Relaxed structures from a DFT study of interstitial Mo in TiO2 (I41/amd)

They can include metastable forms and reference structures, such as a clean host or a free molecule. Learned potentials proposed many of the starting structures, and made any amorphous part.

A periodic cell (MoO48Ti24, charge +4), relaxed in r2SCAN:
73
Lattice="0 0 9.58 -7.5551 7.5551 0 -9.4438 -1.8888 4.79" pbc="T T T"
Ti -3.809 2.847 1.207
Ti -7.463 6.657 1.327
O -5.709 2.992 1.587
O -9.485 6.792 1.596
O -7.567 2.789 3.2
O -3.804 2.788 3.165
O -11.376 6.568 3.24
O -7.579 6.572 3.241
Ti -9.435 2.753 3.585
Ti -5.692 2.824 3.585
Ti -5.705 -0.944 3.672
Ti -9.482 6.56 3.659
O -9.59 0.897 4.019
O -5.68 0.936 4.016
O -1.91 0.944 4
O -13.273 4.709 4.013
O -9.434 4.687 3.98
O -5.643 4.709 4.012
O -9.36 -0.961 5.632
O -5.672 -0.953 5.614
O -13.174 2.812 5.553
O -9.44 2.799 5.582
O -5.576 2.818 5.586
O -9.449 6.583 5.56
Ti -1.914 0.96 5.857
Ti -13.246 4.693 5.943
Ti -9.404 4.652 5.903
Ti -5.557 4.702 5.945
Ti -9.464 0.927 6.034
Ti -5.685 0.957 5.995
O -11.345 0.907 6.407
O -7.542 0.97 6.413
O -15.094 4.61 6.428
O -11.331 4.698 6.37
O -7.521 4.663 6.37
O -3.691 0.953 6.501
O -5.564 4.594 7.945
O -5.685 0.923 7.996
O -9.462 0.966 7.997
O -13.278 4.702 7.988
O -9.421 4.712 7.96
Ti -11.482 4.643 8.26
Ti -7.368 4.599 8.262
O -1.906 0.301 8.405
Ti -7.599 0.915 8.399
Ti -11.383 0.969 8.354
Ti -3.898 0.98 8.414
Ti -15.141 4.704 8.451
O -7.599 -0.948 8.824
O -11.41 2.838 8.775
O -7.485 2.817 8.816
O -3.629 2.797 8.771
O -7.43 6.533 8.782
O -11.472 6.557 8.819
Mo -9.448 6.163 9.285
O -10.894 4.825 10.255
O -7.993 4.82 10.261
O -7.572 0.945 10.402
O -3.945 0.945 10.415
O -11.36 0.974 10.373
O -15.22 4.72 10.402
Ti -11.271 2.842 10.74
Ti -7.633 -0.957 10.789
Ti -7.582 2.81 10.775
Ti -11.504 6.687 10.894
O -13.15 3.018 11.136
O -5.763 -1.047 11.22
O -9.432 2.728 11.199
O -9.57 -0.901 11.303
O -11.303 2.884 12.732
O -7.59 -0.938 12.807
Ti -9.372 -0.935 13.225
Ti -13.122 2.834 13.166

A periodic cell (MoO48Ti24, charge +4, atomic moments summing to 1.8 μB), relaxed in r2SCAN:
73
Lattice="0 0 9.58 -7.5551 7.5551 0 -9.4438 -1.8888 4.79" pbc="T T T"
Ti -3.753 2.912 1.18
Ti -7.442 6.789 1.182
O -9.452 6.739 1.512
O -5.643 2.9 1.584
O -7.579 6.638 3.143
O -11.33 6.678 3.144
O -7.559 2.763 3.151
O -3.777 2.849 3.165
Ti -5.673 -0.934 3.595
Ti -9.422 2.649 3.619
Ti -5.662 2.822 3.594
O -9.444 4.722 3.635
Ti -9.465 6.791 3.626
O -9.491 0.882 4.009
O -5.66 0.946 3.987
O -1.853 1.009 4.007
O -13.165 4.741 3.995
O -5.709 4.709 3.994
O -9.447 2.896 5.519
O -9.449 6.547 5.523
O -9.373 -0.886 5.602
O -5.715 -0.94 5.574
O -5.638 2.831 5.573
O -13.187 2.86 5.558
Ti -5.669 0.946 5.971
Ti -1.907 0.899 6.035
Ti -9.43 0.989 6.04
Ti -5.659 4.691 5.957
Ti -13.231 4.752 5.959
Ti -9.443 4.717 6.128
O -3.781 0.902 6.381
O -11.323 0.973 6.391
O -7.556 1.001 6.383
O -15.094 4.661 6.375
O -7.546 4.705 6.421
O -11.343 4.754 6.417
O -5.67 0.942 7.958
O -1.895 0.869 7.973
O -9.444 1.012 7.976
O -13.249 4.72 7.988
O -9.446 4.714 7.985
O -5.64 4.725 7.988
Ti -7.54 0.903 8.345
Ti -11.354 0.999 8.342
Ti -3.797 0.991 8.343
Ti -7.465 4.692 8.333
Ti -11.422 4.76 8.328
Ti -15.152 4.696 8.387
O -7.585 -0.957 8.759
O -7.495 2.842 8.82
O -11.379 2.864 8.83
O -3.739 2.851 8.756
O -11.389 6.604 8.818
O -7.514 6.586 8.83
O -15.164 4.696 10.35
O -11.405 0.887 10.391
O -7.5 0.873 10.357
O -3.847 1.019 10.354
O -11.147 4.732 10.473
O -7.739 4.712 10.476
Ti -3.916 -0.748 10.746
Ti -7.422 2.642 10.748
Ti -7.583 -1.021 10.758
Ti -11.445 2.656 10.759
O -9.436 2.71 11.097
O -9.458 -0.959 11.182
O -5.694 -1.01 11.162
O -13.239 2.9 11.162
Mo -9.442 4.722 11.323
O -7.559 -0.963 12.748
O -11.313 2.809 12.72
Ti -9.425 -0.996 13.131
Ti -13.178 2.863 13.176

A periodic cell (MoO48Ti24, charge +2), relaxed in r2SCAN:
73
Lattice="0 0 9.58 -7.5551 7.5551 0 -9.4438 -1.8888 4.79" pbc="T T T"
Ti -3.763 2.874 1.178
Ti -7.533 6.714 1.179
O -9.466 6.874 1.545
O -5.649 2.896 1.586
O -7.54 2.811 3.173
O -3.772 2.834 3.161
O -11.357 6.643 3.178
O -7.563 6.614 3.172
Ti -5.67 -0.942 3.588
Ti -9.42 2.751 3.606
Ti -5.657 2.825 3.59
Ti -9.472 6.688 3.608
O -9.441 4.723 3.774
O -9.487 0.912 4.006
O -5.675 0.947 3.985
O -1.851 0.985 4.02
O -13.22 4.734 3.998
O -5.662 4.717 3.996
O -9.346 -0.906 5.572
O -5.704 -0.942 5.575
O -13.183 2.844 5.564
O -5.634 2.835 5.573
O -9.454 2.875 5.561
O -9.446 6.563 5.569
Ti -5.664 0.945 5.969
Ti -1.891 0.902 6.005
Ti -9.434 0.959 5.992
Ti -13.272 4.74 5.962
Ti -5.629 4.704 5.956
Ti -9.449 4.712 6.099
O -11.323 0.917 6.383
O -3.782 0.91 6.378
O -7.553 0.997 6.382
O -15.113 4.676 6.376
O -11.348 4.745 6.4
O -7.54 4.706 6.404
O -5.668 0.943 7.951
O -1.892 0.89 7.975
O -9.443 0.993 7.974
O -13.246 4.729 7.979
O -9.448 4.701 7.968
O -5.644 4.718 7.985
Ti -11.338 0.947 8.348
Ti -7.548 0.92 8.341
Ti -3.785 0.973 8.342
Ti -11.416 4.742 8.305
Ti -7.473 4.706 8.306
Ti -15.167 4.711 8.379
O -7.576 -0.947 8.757
O -7.519 2.848 8.81
O -3.732 2.846 8.753
O -11.366 2.86 8.809
O -11.352 6.595 8.801
O -7.558 6.58 8.805
O -7.474 0.894 10.349
O -3.893 0.997 10.333
O -11.425 0.905 10.377
O -15.166 4.708 10.354
O -11.162 4.73 10.464
O -7.707 4.709 10.475
Ti -11.387 2.698 10.748
Ti -7.566 -0.993 10.757
Ti -7.466 2.689 10.757
Ti -11.413 6.745 10.751
O -9.436 2.657 11.117
O -5.685 -1.007 11.166
O -9.453 -0.919 11.172
O -13.225 2.896 11.164
Mo -9.435 4.757 11.374
O -7.567 -0.959 12.74
O -11.326 2.852 12.738
Ti -9.431 -0.956 13.147
Ti -13.166 2.853 13.173

A periodic cell (MoO48Ti24, charge +2, atomic moments summing to 1.8 μB), relaxed in r2SCAN:
73
Lattice="0 0 9.58 -7.5551 7.5551 0 -9.4438 -1.8888 4.79" pbc="T T T"
Ti -3.787 2.856 1.197
Ti -7.478 6.702 1.329
O -5.68 2.929 1.601
O -9.486 6.763 1.709
O -7.553 2.837 3.192
O -3.789 2.782 3.172
O -7.556 6.614 3.248
O -11.401 6.649 3.262
Ti -5.767 -0.938 3.648
Ti -9.431 2.813 3.57
Ti -5.666 2.83 3.594
Ti -9.489 6.649 3.674
O -9.448 0.935 4.001
O -5.738 0.949 4.001
O -1.889 0.961 4.026
O -13.217 4.721 4
O -9.45 4.727 3.969
O -5.616 4.726 3.988
O -9.406 -0.941 5.588
O -5.745 -0.941 5.592
O -13.202 2.827 5.57
O -9.472 2.822 5.558
O -5.622 2.836 5.58
O -9.466 6.61 5.614
Ti -13.242 4.722 5.94
Ti -9.429 4.69 5.908
Ti -5.595 4.723 5.933
Ti -9.454 0.962 6
Ti -5.694 0.954 5.987
Ti -1.93 0.968 6.014
O -11.36 4.725 6.335
O -7.516 4.69 6.316
O -11.343 0.92 6.392
O -3.807 0.947 6.39
O -7.569 1.003 6.413
O -15.1 4.667 6.405
O -9.432 4.575 7.874
O -5.61 4.747 7.944
O -5.681 0.855 7.981
O -9.46 0.976 7.985
O -1.924 0.967 7.986
O -13.26 4.783 7.967
Ti -7.432 4.619 8.232
Ti -11.439 4.636 8.253
Ti -11.348 0.932 8.377
Ti -7.572 0.929 8.388
Ti -3.824 0.959 8.371
Ti -15.117 4.73 8.432
O -7.603 -0.931 8.802
O -11.398 2.835 8.788
O -7.468 2.831 8.793
O -3.792 2.829 8.775
O -11.188 6.58 8.78
O -7.719 6.562 8.76
Mo -9.458 5.67 9.581
O -11.355 0.959 10.377
O -7.57 0.957 10.388
O -3.892 0.954 10.369
O -15.143 4.73 10.371
O -11.197 4.777 10.402
O -7.729 4.759 10.379
Ti -7.633 -0.935 10.776
Ti -11.319 2.823 10.781
Ti -7.539 2.825 10.791
Ti -11.486 6.72 10.926
O -5.753 -0.962 11.215
O -9.483 -0.918 11.193
O -9.437 2.819 11.178
O -13.184 2.92 11.164
O -7.622 -1.024 12.787
O -11.322 2.811 12.761
Ti -9.487 -0.928 13.174
Ti -13.174 2.83 13.173

A periodic cell (MoO48Ti24, charge +6), relaxed in r2SCAN:
73
Lattice="0 0 9.58 -7.5551 7.5551 0 -9.4438 -1.8888 4.79" pbc="T T T"
Ti -3.68 2.878 1.188
Ti -7.327 6.781 1.17
O -9.443 6.415 1.438
O -5.575 2.782 1.579
O -7.565 2.739 3.1
O -11.312 6.669 3.098
O -7.594 6.65 3.084
O -3.759 2.866 3.182
Ti -5.714 -0.932 3.591
Ti -9.396 2.687 3.602
Ti -5.619 2.789 3.592
Ti -9.487 6.719 3.61
O -9.452 0.884 3.946
O -1.868 0.971 3.948
O -9.435 4.707 3.895
O -5.658 0.928 3.979
O -13.108 4.721 3.972
O -5.75 4.698 3.969
O -13.141 2.844 5.548
O -9.411 2.811 5.499
O -9.477 6.598 5.508
O -5.601 -0.955 5.559
O -9.499 -0.917 5.576
O -5.734 2.813 5.561
Ti -9.432 4.703 5.732
Ti -13.164 4.743 5.886
Ti -5.713 4.665 5.883
Ti -9.398 0.948 6.004
Ti -5.66 0.929 5.979
Ti -1.92 0.907 6
O -15.025 4.74 6.328
O -7.544 0.89 6.375
O -11.29 0.975 6.391
O -3.777 0.989 6.376
O -11.217 4.715 6.47
O -7.657 4.699 6.481
O -1.907 0.807 7.957
O -5.664 0.917 7.961
O -9.422 1.033 7.958
O -13.308 4.683 7.955
O -5.571 4.747 7.954
Ti -7.538 0.901 8.343
Ti -11.304 0.968 8.336
Ti -3.788 0.959 8.342
Ti -11.581 4.732 8.296
Ti -7.299 4.681 8.309
Ti -15.202 4.717 8.396
O -9.443 4.704 8.561
O -7.582 -0.967 8.772
O -7.433 2.839 8.826
O -3.741 2.828 8.765
O -11.395 2.865 8.828
O -11.438 6.572 8.833
O -7.491 6.552 8.834
O -15.202 4.676 10.336
Mo -9.435 4.709 10.329
O -11.272 0.884 10.362
O -7.619 0.874 10.361
O -3.703 0.985 10.363
O -11.306 4.711 10.514
O -7.571 4.697 10.515
Ti -11.545 2.625 10.743
Ti -7.644 -1.023 10.763
Ti -4.006 -0.748 10.765
Ti -7.319 2.61 10.765
O -9.429 3.003 11.011
O -13.295 2.786 11.119
O -9.476 -0.984 11.182
O -5.751 -0.92 11.155
O -11.287 2.759 12.659
O -7.567 -1.025 12.764
Ti -9.469 -1.003 13.124
Ti -13.12 2.809 13.19

A periodic cell (MoO48Ti24, charge +3, atomic moments summing to 0.9 μB), relaxed in r2SCAN:
73
Lattice="0 0 9.58 -7.5551 7.5551 0 -9.4438 -1.8888 4.79" pbc="T T T"
Ti -3.752 2.908 1.176
Ti -7.469 6.788 1.169
O -9.454 6.778 1.514
O -5.644 2.912 1.575
O -11.347 6.643 3.146
O -7.567 6.604 3.143
O -7.545 2.797 3.153
O -3.773 2.84 3.156
Ti -5.677 -0.939 3.587
Ti -9.425 2.753 3.603
Ti -5.656 2.826 3.586
Ti -9.466 6.687 3.606
O -9.443 4.721 3.797
O -9.488 0.907 4.016
O -5.662 0.945 3.98
O -1.851 0.984 4.015
O -13.2 4.738 3.997
O -5.677 4.711 3.995
O -9.36 -0.886 5.595
O -5.708 -0.941 5.57
O -5.641 2.831 5.568
O -13.174 2.856 5.556
O -9.455 2.884 5.566
O -9.445 6.56 5.567
Ti -5.667 0.945 5.968
Ti -1.898 0.878 6.004
Ti -9.434 1.006 6.005
Ti -13.243 4.749 5.961
Ti -5.649 4.693 5.957
Ti -9.446 4.718 6.109
O -11.323 0.935 6.387
O -3.783 0.91 6.38
O -7.554 0.997 6.382
O -15.1 4.662 6.368
O -7.544 4.707 6.419
O -11.346 4.751 6.416
O -5.669 0.942 7.952
O -1.893 0.87 7.976
O -9.444 1.011 7.977
O -13.248 4.727 7.982
O -9.448 4.715 7.979
O -5.644 4.718 7.984
Ti -11.338 0.944 8.345
Ti -7.547 0.913 8.336
Ti -3.787 0.982 8.333
Ti -11.411 4.742 8.322
Ti -7.479 4.708 8.325
Ti -15.155 4.7 8.378
O -7.59 -0.954 8.754
O -3.734 2.849 8.751
O -11.382 2.86 8.822
O -7.5 2.85 8.821
O -11.386 6.598 8.817
O -7.515 6.589 8.824
O -3.868 1.014 10.348
O -15.176 4.698 10.348
O -11.417 0.886 10.386
O -7.479 0.878 10.353
O -11.117 4.731 10.486
O -7.767 4.715 10.492
Ti -3.899 -0.755 10.744
Ti -11.42 2.653 10.743
Ti -7.582 -1.017 10.754
Ti -7.439 2.648 10.75
O -9.436 2.679 11.097
O -5.691 -1.021 11.153
O -9.456 -0.927 11.176
O -13.233 2.902 11.153
Mo -9.442 4.724 11.397
O -7.562 -0.956 12.737
O -11.326 2.845 12.717
Ti -9.435 -0.941 13.135
Ti -13.178 2.86 13.164

A periodic cell (MoO48Ti24, charge +5, atomic moments summing to 0.9 μB), relaxed in r2SCAN:
73
Lattice="0 0 9.58 -7.5551 7.5551 0 -9.4438 -1.8888 4.79" pbc="T T T"
Ti -3.696 2.855 1.188
Ti -7.377 6.743 1.174
O -9.451 6.428 1.473
O -5.587 2.777 1.586
O -7.551 2.751 3.122
O -7.591 6.641 3.108
O -11.329 6.653 3.123
O -3.759 2.848 3.183
Ti -5.71 -0.933 3.597
Ti -9.389 2.705 3.598
Ti -5.62 2.792 3.593
Ti -9.493 6.703 3.607
O -9.45 0.895 3.947
O -9.43 4.707 3.928
O -5.658 0.93 3.987
O -1.874 0.961 3.951
O -13.136 4.716 3.978
O -5.727 4.702 3.974
O -9.41 2.807 5.51
O -9.481 6.601 5.519
O -5.612 -0.958 5.568
O -9.497 -0.931 5.569
O -13.159 2.834 5.558
O -5.723 2.816 5.565
Ti -9.432 4.702 5.766
Ti -13.195 4.734 5.891
Ti -5.678 4.675 5.888
Ti -9.407 0.935 5.996
Ti -5.662 0.93 5.982
Ti -1.916 0.921 5.994
O -15.053 4.749 6.341
O -7.547 0.894 6.373
O -11.298 0.969 6.387
O -3.776 0.985 6.374
O -11.24 4.709 6.466
O -7.635 4.705 6.471
O -1.904 0.83 7.953
O -5.663 0.918 7.959
O -9.425 1.01 7.953
O -13.319 4.683 7.955
O -5.56 4.742 7.954
Ti -7.54 0.917 8.345
Ti -3.784 0.942 8.345
Ti -11.306 0.97 8.339
Ti -11.594 4.729 8.303
Ti -7.284 4.682 8.309
Ti -15.209 4.727 8.403
O -9.444 4.7 8.468
O -7.577 -0.961 8.776
O -7.441 2.832 8.806
O -3.744 2.821 8.771
O -11.389 2.853 8.811
O -11.429 6.579 8.811
O -7.5 6.562 8.812
Mo -9.434 4.709 10.23
O -15.179 4.686 10.347
O -11.271 0.9 10.359
O -7.616 0.892 10.359
O -3.708 0.966 10.36
O -11.37 4.715 10.468
O -7.504 4.698 10.465
Ti -7.629 -1.001 10.764
Ti -3.974 -0.792 10.771
Ti -11.497 2.668 10.752
Ti -7.353 2.652 10.77
O -9.423 2.987 11.046
O -13.267 2.778 11.132
O -9.471 -0.983 11.177
O -5.738 -0.907 11.165
O -11.289 2.773 12.687
O -7.568 -1.008 12.764
Ti -9.465 -1.003 13.128
Ti -13.111 2.8 13.198

A periodic cell (MoO48Ti24, charge +5, atomic moments summing to 0.9 μB), relaxed in r2SCAN:
73
Lattice="0 0 9.58 -7.5551 7.5551 0 -9.4438 -1.8888 4.79" pbc="T T T"
Ti -3.813 2.838 1.214
Ti -7.363 6.649 1.33
O -9.475 6.773 1.508
O -5.707 3.005 1.592
O -7.562 2.782 3.202
O -3.804 2.784 3.165
O -11.373 6.585 3.196
O -7.585 6.594 3.203
Ti -9.423 2.769 3.59
Ti -5.685 2.822 3.588
Ti -9.492 6.562 3.643
Ti -5.733 -0.936 3.689
O -9.593 0.911 4.026
O -5.676 0.934 4.017
O -1.915 0.933 3.997
O -13.232 4.714 4.018
O -9.421 4.692 3.984
O -5.64 4.709 4.021
O -9.458 6.581 5.543
O -9.301 -0.971 5.63
O -5.68 -0.957 5.612
O -13.146 2.806 5.56
O -9.442 2.803 5.589
O -5.582 2.818 5.594
Ti -1.929 0.955 5.862
Ti -13.2 4.686 5.931
Ti -9.392 4.654 5.908
Ti -9.462 0.932 6.043
Ti -5.686 0.957 6.004
Ti -5.549 4.69 5.954
O -11.344 0.865 6.403
O -7.542 0.976 6.419
O -15.057 4.543 6.417
O -7.53 4.641 6.399
O -11.321 4.672 6.396
O -3.702 0.957 6.495
O -5.685 0.896 8
O -9.464 0.969 7.997
O -5.557 4.633 7.972
O -13.292 4.775 8.01
O -9.435 4.767 7.99
Ti -11.379 0.942 8.347
Ti -11.528 4.599 8.28
Ti -7.336 4.569 8.281
O -1.901 0.384 8.4
Ti -7.594 0.904 8.396
Ti -3.893 1.004 8.412
Ti -15.15 4.698 8.487
O -7.637 -0.951 8.83
O -11.416 2.821 8.772
O -7.49 2.806 8.817
O -3.634 2.806 8.773
O -11.377 6.568 8.789
O -7.507 6.552 8.761
Mo -9.444 6.202 9.247
O -10.94 4.832 10.239
O -7.956 4.839 10.248
O -7.565 0.941 10.411
O -3.992 0.93 10.408
O -11.353 0.964 10.374
O -15.245 4.711 10.404
Ti -11.265 2.823 10.748
Ti -7.69 -0.949 10.789
Ti -7.576 2.8 10.783
Ti -11.597 6.671 10.896
O -13.152 3.002 11.145
O -5.796 -1.08 11.203
O -9.428 2.752 11.197
O -9.574 -0.894 11.3
O -11.293 2.885 12.73
O -7.594 -0.949 12.806
Ti -9.387 -0.896 13.236
Ti -13.1 2.834 13.175

A periodic cell (MoO96Ti48, charge +4, atomic moments summing to 1.8 μB), relaxed in r2SCAN:
145
Lattice="0 -7.5551 9.58 0 7.5551 9.58 -11.3326 -7.5551 0" pbc="T T T"
O -3.591 -2.835 0.933
Ti -11.196 -8.318 1.194
Ti -7.606 -4.723 1.199
O -1.889 -0.833 1.538
O -5.694 -4.7 1.6
O -3.766 -4.776 3.167
O -7.555 -4.717 3.198
O -3.767 -0.883 3.169
O -0.011 -0.886 3.166
Ti -9.429 -8.489 3.622
Ti -9.441 -4.713 3.615
Ti -5.683 -4.718 3.623
Ti -5.688 -0.936 3.623
O -1.889 -2.833 3.678
Ti -1.892 -0.752 3.662
O -9.449 -6.599 4.005
O -5.662 -6.611 4.006
O -5.625 -2.828 3.995
O -1.883 1.027 4.044
O -1.885 -4.687 5.543
O -1.889 -0.978 5.541
O -9.432 -8.494 5.58
O -9.456 -4.716 5.6
O -5.677 -4.716 5.581
O -5.677 -0.941 5.581
O -1.893 2.847 5.639
Ti -9.434 -10.381 5.974
Ti -9.422 -6.599 5.987
Ti -5.686 -6.61 5.988
Ti -9.4 -2.827 5.986
Ti -5.674 -2.828 5.976
Ti -1.887 -2.834 6.093
Ti -1.887 0.998 6.057
O -11.326 -10.385 6.38
O -7.554 -6.608 6.399
O -3.776 -6.577 6.406
O -11.324 -2.834 6.44
O -7.551 -2.83 6.399
O -3.781 -2.83 6.38
O -3.775 0.914 6.404
O 0.001 0.917 6.404
O -9.442 -10.388 7.972
O -1.887 -6.663 8.003
O -9.438 -6.606 7.979
O -5.669 -6.616 7.98
O -9.426 -2.831 8.005
O -5.666 -2.833 7.973
O -1.887 -2.835 7.95
O -5.668 0.949 7.979
O -1.887 0.994 8.001
O -1.889 4.721 8.042
Ti -11.288 -2.835 8.329
Ti -11.287 -10.391 8.36
Ti -7.564 -10.393 8.406
Ti -11.307 -6.643 8.355
Ti -7.553 -6.615 8.399
Ti -3.801 -6.579 8.356
Ti -7.543 -2.835 8.405
Ti -3.82 -2.831 8.361
Ti -7.552 0.942 8.398
Ti -3.798 0.916 8.354
O -7.57 -8.501 8.8
O -3.83 -8.514 8.842
O -11.279 -4.708 8.841
O -7.536 -4.724 8.799
O -3.759 -4.716 8.78
O -0.015 -4.716 8.78
O -11.281 -0.959 8.839
O -3.758 -0.951 8.78
O -0.017 -0.951 8.779
O -7.534 -0.944 8.798
O -3.827 2.846 8.841
O -11.291 -14.102 10.374
O -11.331 -10.389 10.353
O -7.575 -10.39 10.378
O -11.288 -6.677 10.375
O -7.556 -6.612 10.384
O -3.822 -6.547 10.376
O -7.537 -2.834 10.376
O -3.782 -2.834 10.355
O -7.556 0.943 10.383
O -3.82 0.878 10.375
O -0.186 4.721 10.513
Ti -7.606 -8.502 10.778
Ti -3.915 -8.318 10.774
Ti -11.193 -4.907 10.773
Ti -7.505 -4.721 10.775
Ti -3.774 -4.669 10.801
Ti -0.006 -4.67 10.799
Ti -3.775 -0.999 10.802
Ti -0.006 -0.999 10.8
Ti -7.506 -0.945 10.776
Ti -3.914 2.647 10.775
O -1.887 2.716 11.119
O -9.457 -12.26 11.201
O -9.457 -8.52 11.202
O -5.695 -8.526 11.181
O -9.415 -4.697 11.18
O -5.656 -4.704 11.201
O -1.89 -4.702 11.202
O -9.416 -0.968 11.178
O -5.656 -0.962 11.201
O -1.89 -0.966 11.203
Mo -1.889 4.719 11.364
O -0.011 2.777 12.748
O -7.556 -8.497 12.778
O -7.557 -4.717 12.777
O -3.774 -4.688 12.777
O -0.006 -4.684 12.776
O -3.775 -0.977 12.777
O -0.007 -0.97 12.777
O -7.558 -0.94 12.777
Ti -9.443 -8.494 13.196
Ti -9.425 -4.717 13.203
Ti -5.672 -4.715 13.196
Ti -1.891 -4.657 13.185
Ti -1.892 -1.003 13.185
Ti -5.675 -0.94 13.196
Ti -1.885 2.642 13.243
O -9.433 -10.382 13.606
O -9.445 -6.61 13.586
O -5.665 -6.601 13.586
O -9.485 -2.827 13.574
O -5.681 -2.829 13.605
O -1.888 -2.83 13.648
O -1.895 0.865 13.626
O -9.458 -8.494 15.18
O -9.432 -4.716 15.16
O -5.651 -4.718 15.18
O -1.886 -0.956 15.22
O -5.654 -0.94 15.179
Ti -9.422 -6.61 15.568
Ti -5.685 -6.601 15.568
Ti -5.712 -2.828 15.563
Ti -1.89 -2.832 15.649
Ti -1.888 0.89 15.641
O -7.553 -6.607 15.979
O -7.559 -2.829 15.979
O -3.787 -2.827 16.02
O 0.001 0.978 15.984
O -9.438 -6.617 17.559
O -5.684 -2.837 17.583
Ti -11.306 -6.584 17.933
Ti -3.824 -2.83 17.91
O -7.572 -4.725 18.38

A periodic cell (MoO96Ti48, charge +2), relaxed in r2SCAN:
145
Lattice="0 -7.5551 9.58 0 7.5551 9.58 -11.3326 -7.5551 0" pbc="T T T"
O -3.618 -2.842 0.9
Ti -11.265 -8.378 1.177
Ti -7.581 -4.729 1.18
O -1.887 -0.708 1.54
O -5.68 -4.706 1.579
O -11.325 -8.478 3.172
O -7.559 -4.733 3.168
O -3.784 -4.745 3.167
O -3.785 -0.923 3.171
Ti -9.442 -8.494 3.587
Ti -9.443 -4.721 3.577
Ti -5.671 -4.723 3.587
Ti -1.889 -0.851 3.616
O -1.891 -2.836 3.784
O -9.447 -6.6 3.98
O -5.663 -6.617 3.977
O -5.668 -2.833 3.97
O -1.889 1.001 4.019
O -9.44 -8.495 5.561
O -9.457 -4.716 5.569
O -5.676 -4.723 5.557
O -1.891 -4.708 5.555
O -1.891 -0.957 5.559
O -5.676 -0.942 5.558
O -1.892 2.848 5.594
Ti -9.444 -10.381 5.949
Ti -5.673 -2.83 5.944
Ti -9.433 -6.6 5.964
Ti -5.684 -6.615 5.962
Ti -9.395 -2.829 5.953
Ti -1.892 -2.83 6.032
Ti -1.892 0.978 5.997
O -11.329 -10.387 6.344
O -3.787 -2.836 6.343
O -7.559 -6.609 6.372
O -3.783 -6.601 6.372
O -11.324 -2.832 6.396
O -7.553 -2.834 6.373
O -3.783 0.931 6.375
O -0.001 0.935 6.377
O -9.447 -10.388 7.949
O -5.669 -2.836 7.947
O -1.892 -2.831 7.907
O -1.892 -6.66 7.967
O -9.443 -6.6 7.954
O -5.673 -6.627 7.951
O -9.433 -2.834 7.974
O -5.674 0.951 7.952
O -1.892 0.989 7.972
O -1.89 4.713 7.984
Ti -11.304 -10.389 8.333
Ti -11.324 -6.627 8.334
Ti -3.794 -6.601 8.334
Ti -11.305 -2.834 8.283
Ti -3.813 -2.84 8.331
Ti -3.793 0.919 8.33
Ti -7.564 -10.394 8.386
Ti -7.558 -6.616 8.376
Ti -7.548 -2.837 8.386
Ti -7.558 0.94 8.373
O -3.749 -4.722 8.738
O -0.036 -4.717 8.739
O -3.753 -0.955 8.743
O -0.03 -0.949 8.745
O -7.572 -8.503 8.772
O -3.791 -8.53 8.8
O -11.317 -4.7 8.804
O -7.545 -4.727 8.772
O -11.323 -0.97 8.8
O -7.546 -0.947 8.772
O -3.802 2.849 8.803
O -11.236 -14.118 10.328
O -11.253 -6.661 10.339
O -3.873 -6.568 10.329
O -3.768 -2.841 10.319
O -0.011 -2.836 10.32
O -3.857 0.888 10.337
O -7.551 -10.394 10.351
O -7.554 -6.615 10.358
O -7.556 -2.836 10.351
O -7.554 0.94 10.357
O -0.157 4.72 10.48
Ti -11.328 -8.537 10.762
Ti -7.573 -8.506 10.761
Ti -3.841 -8.386 10.756
Ti -11.259 -4.855 10.757
Ti -7.531 -4.727 10.76
Ti -3.78 -4.703 10.757
Ti -0.001 -4.696 10.757
Ti -3.777 -0.989 10.762
Ti -7.535 -0.949 10.762
Ti -3.854 2.691 10.754
O -1.89 2.635 11.12
O -9.448 -12.243 11.168
O -9.446 -8.538 11.168
O -5.679 -8.528 11.161
O -1.89 -4.752 11.159
O -9.432 -4.702 11.16
O -5.664 -4.69 11.168
O -9.43 -0.968 11.163
O -5.662 -0.982 11.167
O -1.888 -0.936 11.162
Mo -1.888 4.74 11.379
O -7.559 -8.486 12.749
O -11.328 -4.741 12.748
O -7.553 -4.73 12.749
O -3.776 -4.697 12.736
O -0.004 -4.696 12.736
O -3.774 -0.971 12.739
O -0.002 -0.967 12.74
O -7.55 -0.932 12.749
Ti -1.89 -4.7 13.143
Ti -1.888 -0.972 13.145
Ti -9.44 -8.493 13.158
Ti -5.669 -8.495 13.164
Ti -9.44 -4.718 13.169
Ti -5.67 -4.722 13.156
Ti -5.67 -0.941 13.155
Ti -1.89 2.733 13.196
O -9.425 -10.386 13.573
O -9.448 -6.614 13.557
O -5.665 -6.602 13.558
O -9.443 -2.83 13.553
O -5.684 -2.832 13.574
O -1.889 -2.835 13.589
O -1.89 0.889 13.592
O -9.454 -8.499 15.148
O -9.441 -4.72 15.138
O -5.658 -4.718 15.149
O -5.661 -0.946 15.149
O -1.89 -0.961 15.171
Ti -9.437 -6.611 15.541
Ti -5.687 -6.602 15.541
Ti -5.72 -2.829 15.534
Ti -1.89 -2.836 15.57
Ti -1.893 0.911 15.576
O -7.559 -6.608 15.95
O -7.562 -2.833 15.954
O -3.788 -2.833 15.976
O -0.002 0.957 15.951
O -9.444 -6.623 17.531
O -5.681 -2.837 17.554
Ti -11.323 -6.597 17.913
Ti -3.807 -2.84 17.862
O -7.574 -4.727 18.351
